SrVSb2 (I4/mmm)

This crystal was built from SrVBi2 (I4/mmm; itself made from BaMnBi2 by substitution) by replacing Bi by Sb.

We optimised the atoms and lattice with plane-wave PBEsol, keeping the symmetry. For comparison we relaxed it with the machine-learned potential PET-OMat-S.

Computing times, on virtual CPUs of a shared Intel Xeon (Granite Rapids) server
Method | k-points | One run
PBEsol | 8×8×8 | 2.8 min on 2 CPUs
PET-OMat-S | n/a | under 1 s on 1 CPU
One run is the wall time to compute the 8-atom cell from scratch, at fixed geometry with those k-points, plus any analysis of its bands, orbitals and charges, which differs between methods.

A machine-learned potential finds that this structure, once disturbed, distorts and gains at least 7 meV per atom. The density of states is a broadened average over interpolated bands, and can be 20% or more from the value at the Fermi level itself. Bulk SrVSb2 was computed with parallel spins. At its relaxed geometry under PBEsol, the lower of two antiparallel starts ends about 35 meV per magnetic atom lower, so the moment, gap and stability given are not the ground state's.

data_SrVSb2
_symmetry_space_group_name_H-M 'I4/mmm'
_symmetry_Int_Tables_number 139
_cell_length_a 4.171
_cell_length_b 4.171
_cell_length_c 23.63
_cell_angle_alpha 90
_cell_angle_beta 90
_cell_angle_gamma 90
loop_
_atom_site_label
_atom_site_fract_x
_atom_site_fract_y
_atom_site_fract_z
V1 0 0.5 0.25
Sr1 0 0 0.1149
Sb1 0 0.5 0
Sb2 0 0 0.3226

Method | Formation energy (eV/atom) | Spin moment per atom (μB) | Volume per atom (Å³) | Density of states at E_F (states/eV per atom)
PBEsol | −0.439 | 0.13 | 25.69 | 0.65
PET-OMat-S | −0.421 | n/a | 27.23 | n/a

It has no band gap in PBEsol, and the states at the Fermi level are mainly V d.

At 0 K, PET-OMat-S finds it unstable, with imaginary vibration at the zone centre (down to 47i cm⁻¹).